Computed properties of HfTiZrS3Se3 (R3)

This crystal was modelled from Hf2ZrS3Se3 (R3; itself made from HfSSe by substitution) by replacing 50% of the Hf by Ti in an ordered pattern.

HSE06+D3: hybrid DFT (VASP), gave the structure
r2SCAN+D3(BJ): meta-GGA DFT (VASP), relaxed for itself
PET-OMat-S+D3(BJ): machine-learned potential, relaxed for itself

Computing times, on virtual CPUs of a shared Intel Xeon server
Method | k-points | One run
HSE06+D3 (VASP) | 3×3×3 | not given
r2SCAN+D3(BJ) (VASP) | 6×6×6 | not given
GLLB-SC (GPAW) | 6×6×6 | 4.7 min on 2 CPUs
TASK (GPAW) | 6×6×6 | 9 min on 6 CPUs
HSE12 (VASP) | 3×3×3 | not given
PET-OMat-S+D3(BJ) | n/a | under 1 s on 1 CPU
One run is the wall time to compute the 9-atom cell from scratch, at fixed geometry with those k-points, plus any analysis of its bands, orbitals and charges, which differs between methods. Semilocal runs correct the energies, forces and stresses of HSE06+D3 (VASP) for a coarse k-mesh, and a single run's time leaves them out.

The formation energy's elemental references include the S8 molecule. HSE06+D3 (VASP): In tests on layered crystals, this functional mostly had a layer's own lattice within 1%, but put the layers 2 to 3% too far apart. The HSE06+D3 k-mesh is coarse, which can put its gap about 0.05 eV off.

Property | Method and value
Band gap (eV) | HSE06+D3 gives 0.95, r2SCAN+D3(BJ) gives 0.52
Formation energy (eV/atom) | r2SCAN+D3(BJ) gives −1.618, PET-OMat-S+D3(BJ) gives −1.416
Volume per atom (Å³) | HSE06+D3 gives 23.17, r2SCAN+D3(BJ) gives 22.74, PET-OMat-S+D3(BJ) gives 21.90
Bulk modulus (GPa) | PET-OMat-S+D3(BJ) gives 41

In HSE06+D3 the gap is indirect; the valence edge is mainly Se p and S p. Local-orbital LDA in the program SIESTA disagrees on the band gap, giving 0.00 eV. Rev-vdW-DF2 in the program VASP disagrees on the band gap, giving 0.12 eV.

At 0 K, PET-OMat-S+D3(BJ) finds no imaginary vibration in a supercell of 72 atoms. Its HSE06+D3 energy of mixing from Hf2ZrS3Se3 and Ti2ZrS3Se3 in the R3 structure is +7 meV/atom.

data_HfTiZrS3Se3
_symmetry_space_group_name_H-M 'R3'
_symmetry_Int_Tables_number 146
_cell_length_a 6.272
_cell_length_b 6.272
_cell_length_c 18.362
_cell_angle_alpha 90
_cell_angle_beta 90
_cell_angle_gamma 120
loop_
_atom_site_label
_atom_site_fract_x
_atom_site_fract_y
_atom_site_fract_z
S1 0.3214 0.3166 0.2548
Se1 0.0103 0.3428 0.0828
Zr1 0 0 0.6604
Ti1 0 0 0.3316
Hf1 0 0 0.9954